Relaxed structures: MgZn2S3

In MgZn2S3, one S atom in 18 (next to 4 Zn) was replaced by Cl or Se. All runs used one cell of 36 atoms, in which the atoms and the lattice relaxed.

Cl substituting for S (next to 4 Zn) in MgZn2S3 (P31m), 1 in 18, spin-polarized, relaxed in r2SCAN (VASP):
{"group": "R3m", "cell": {"a": 11.7, "c": 19.055}, "sites": [["Cl", "3a", 0, 0, 0.9573], ["Mg", "18c", 0.0001, 0.333, 0.4999], ["S", "3a", 0, 0, 0.2906], ["S", "3a", 0, 0, 0.625], ["S", "9b", 0.2149, 0.1074, 0.4572], ["S", "9b", 0.2157, 0.1078, 0.1241], ["S", "9b", 0.2172, 0.1086, 0.7888], ["S", "18c", 0.0011, 0.3344, 0.9618], ["Zn", "3a", 0, 0, 0.167], ["Zn", "3a", 0, 0, 0.5013], ["Zn", "3a", 0, 0, 0.8223], ["Zn", "9b", 0.215, 0.4299, 0.6693], ["Zn", "9b", 0.2188, 0.1094, 0.3342], ["Zn", "9b", 0.2215, 0.1108, 0.6652]]}

Cl substituting for S (next to 4 Zn) in MgZn2S3 (P31m), 1 in 18, spin-polarized, relaxed in PBEsol (VASP):
{"group": "R3m", "cell": {"a": 11.657, "c": 18.969}, "sites": [["Cl", "3a", 0, 0, 0.9571], ["Mg", "18c", 0, 0.3328, 0.4999], ["S", "3a", 0, 0, 0.2904], ["S", "3a", 0, 0, 0.6248], ["S", "9b", 0.2138, 0.1069, 0.4569], ["S", "9b", 0.2147, 0.1074, 0.1238], ["S", "9b", 0.2165, 0.1082, 0.7885], ["S", "18c", 0.0014, 0.3347, 0.9625], ["Zn", "3a", 0, 0, 0.1669], ["Zn", "3a", 0, 0, 0.5011], ["Zn", "3a", 0, 0, 0.8224], ["Zn", "9b", 0.2149, 0.4298, 0.6694], ["Zn", "9b", 0.2183, 0.1091, 0.3342], ["Zn", "9b", 0.2211, 0.1105, 0.6649]]}

Se substituting for S (next to 4 Zn) in MgZn2S3 (P31m), 1 in 18, relaxed in r2SCAN (VASP):
{"group": "R3m", "cell": {"a": 11.654, "c": 19.042}, "sites": [["Mg", "18c", 0.0002, 0.3344, 0.1665], ["S", "3a", 0, 0, 0.2902], ["S", "3a", 0, 0, 0.6231], ["S", "9b", 0.2154, 0.1077, 0.4563], ["S", "9b", 0.2162, 0.1081, 0.7886], ["S", "9b", 0.2165, 0.1083, 0.1248], ["S", "18c", 0, 0.3345, 0.9619], ["Se", "3a", 0, 0, 0.9575], ["Zn", "3a", 0, 0, 0.1663], ["Zn", "3a", 0, 0, 0.4991], ["Zn", "3a", 0, 0, 0.8293], ["Zn", "9b", 0.2194, 0.1097, 0.3334], ["Zn", "9b", 0.2194, 0.4389, 0.6691], ["Zn", "9b", 0.2197, 0.1098, 0.666]]}

Se substituting for S (next to 4 Zn) in MgZn2S3 (P31m), 1 in 18, relaxed in PBEsol (VASP):
{"group": "R3m", "cell": {"a": 11.609, "c": 18.966}, "sites": [["Mg", "18c", 0, 0.3342, 0.1666], ["S", "3a", 0, 0, 0.2904], ["S", "3a", 0, 0, 0.6234], ["S", "9b", 0.2144, 0.1072, 0.4562], ["S", "9b", 0.2154, 0.1077, 0.1243], ["S", "9b", 0.2155, 0.1078, 0.7881], ["S", "18c", 0.0003, 0.3345, 0.9625], ["Se", "3a", 0, 0, 0.9569], ["Zn", "3a", 0, 0, 0.1667], ["Zn", "3a", 0, 0, 0.4999], ["Zn", "3a", 0, 0, 0.8286], ["Zn", "9b", 0.2194, 0.1097, 0.3336], ["Zn", "9b", 0.2196, 0.4393, 0.6687], ["Zn", "9b", 0.2202, 0.1101, 0.6657]]}
